Computed properties of BaCu4Sb2 (Cmmm)

This crystal was modelled from BaCu4P2 (Cmmm) by replacing P by Sb.

The geometry is from r2SCAN (our DFT code, 500 eV cutoff) under symmetry constraints. Values from the hybrid HSE06 (our DFT code), PBEsol (our DFT code) and the machine-learned potential MACE-MPA-0 follow a separate relaxation.

Computing times, on virtual CPUs of a shared AMD EPYC server
Method | k-points | One run
r2SCAN (our DFT code) | 9×9×9 | 2.5 min on 1 CPU
PBEsol (our DFT code) | 9×9×9 | 86 s on 1 CPU
r2SCAN+SOC (our DFT code) | 9×9×9 | 3.5 min on 4 CPUs
MS-PBEl (VASP) | 9×9×9 | not given
HSE06 (our DFT code) | 7×7×7 | 59 s on 8 CPUs
MACE-MPA-0 | n/a | under 1 s on 1 CPU
One run is the wall time to compute the 7-atom cell from scratch, at fixed geometry with those k-points, plus any analysis of its bands, orbitals and charges, which differs between methods.

HSE06 tends to make a metal's bands too wide and its moments too large, so a GGA is often nearer to measurement. The density of states is a broadened average over interpolated bands, and can be 20% or more from the value at the Fermi level itself.

The crystal is orthorhombic (Cmmm). Its primitive cell in POSCAR format:
BaCu4Sb2
1.0
2.1523 -7.967 0
2.1523 7.967 0
0 0 4.3385
Sb Cu Ba
2 4 1
Direct
0.6183 0.3817 0.5
0.3817 0.6183 0.5
0.7069 0.2931 0
0.2931 0.7069 0
0.7907 0.2093 0.5
0.2093 0.7907 0.5
0 0 0

Property | r2SCAN | HSE06 | PBEsol | MACE-MPA-0
Formation energy (eV/atom) | −0.296 | −0.347 | −0.245 | −0.256
Volume per atom (Å³) | 21.26 | 21.63 | 20.30 | 21.86
Density of states at E_F (states/eV per atom) | 0.37 | 0.32 | 0.38 | n/a
Highest phonon at Γ (cm⁻¹) | 225 | 214 | 227 | 195

It has no band gap in r2SCAN, and the states at the Fermi level are mainly Sb p and Cu d. It has none in HSE06 either.

At 0 K, r2SCAN finds it unstable, with imaginary vibration at the zone centre (down to 47i cm⁻¹).